Relaxed structures: TaTi3Se8

One point defect at a time was put into TaTi3Se8: Ti vacancy (site 1 of 2); Ti vacancy (site 2 of 2); Se vacancy (site 2 of 4). The perfect cell has 36 atoms. Its lattice was held, and the atoms relaxed.

A neutral Ti vacancy (site 1 of 2) in TaTi3Se8 (P-3m1), 36-atom cell, relaxed in PBE+D3(BJ) (VASP):
{"group": "P31m", "cell": {"a": 6.014, "c": 23.695}, "sites": [["Se", "3c", 0, 0.3238, 0.8108], ["Se", "3c", 0, 0.3327, 0.0653], ["Se", "3c", 0, 0.3334, 0.3182], ["Se", "3c", 0, 0.3349, 0.5701], ["Se", "3c", 0, 0.6645, 0.9249], ["Se", "3c", 0, 0.6666, 0.1863], ["Se", "3c", 0, 0.6673, 0.4382], ["Se", "3c", 0, 0.6737, 0.6863], ["Ta", "1a", 0, 0, 0.9948], ["Ta", "2b", "1/3", "2/3", 0.9953], ["Ti", "1a", 0, 0, 0.2524], ["Ti", "1a", 0, 0, 0.5043], ["Ti", "2b", "1/3", "2/3", 0.2524], ["Ti", "2b", "1/3", "2/3", 0.504], ["Ti", "2b", "1/3", "2/3", 0.7488]]}

A neutral Ti vacancy (site 2 of 2) in TaTi3Se8 (P-3m1), 36-atom cell, relaxed in PBE+D3(BJ) (VASP):
{"group": "P-31m", "cell": {"a": 6.014, "c": 23.695}, "sites": [["Se", "6k", 0, 0.326, 0.5624], ["Se", "6k", 0, 0.3326, 0.8098], ["Se", "6k", 0, 0.3334, 0.07], ["Se", "6k", 0, 0.3352, 0.322], ["Ta", "1a", 0, 0, 0], ["Ta", "2c", "1/3", "2/3", 0], ["Ti", "2d", "1/3", "2/3", 0.5], ["Ti", "2e", 0, 0, 0.2564], ["Ti", "4h", "1/3", "2/3", 0.256]]}

A neutral Se vacancy (site 2 of 4) in TaTi3Se8 (P-3m1), 36-atom cell, relaxed in PBE+D3(BJ) (VASP):
{"group": "P31m", "cell": {"a": 6.014, "c": 23.695}, "sites": [["Se", "1a", 0, 0, 0.0712], ["Se", "1a", 0, 0, 0.3179], ["Se", "1a", 0, 0, 0.5641], ["Se", "2b", "1/3", "2/3", 0.0711], ["Se", "2b", "1/3", "2/3", 0.3179], ["Se", "2b", "1/3", "2/3", 0.565], ["Se", "2b", "1/3", "2/3", 0.8152], ["Se", "3c", 0, 0.3089, 0.6825], ["Se", "3c", 0, 0.3327, 0.9315], ["Se", "3c", 0, 0.3331, 0.4334], ["Se", "3c", 0, 0.3333, 0.1866], ["Ta", "3c", 0, 0.6667, 0.0015], ["Ti", "3c", 0, 0.6178, 0.7449], ["Ti", "3c", 0, 0.6659, 0.4988], ["Ti", "3c", 0, 0.6667, 0.2524]]}
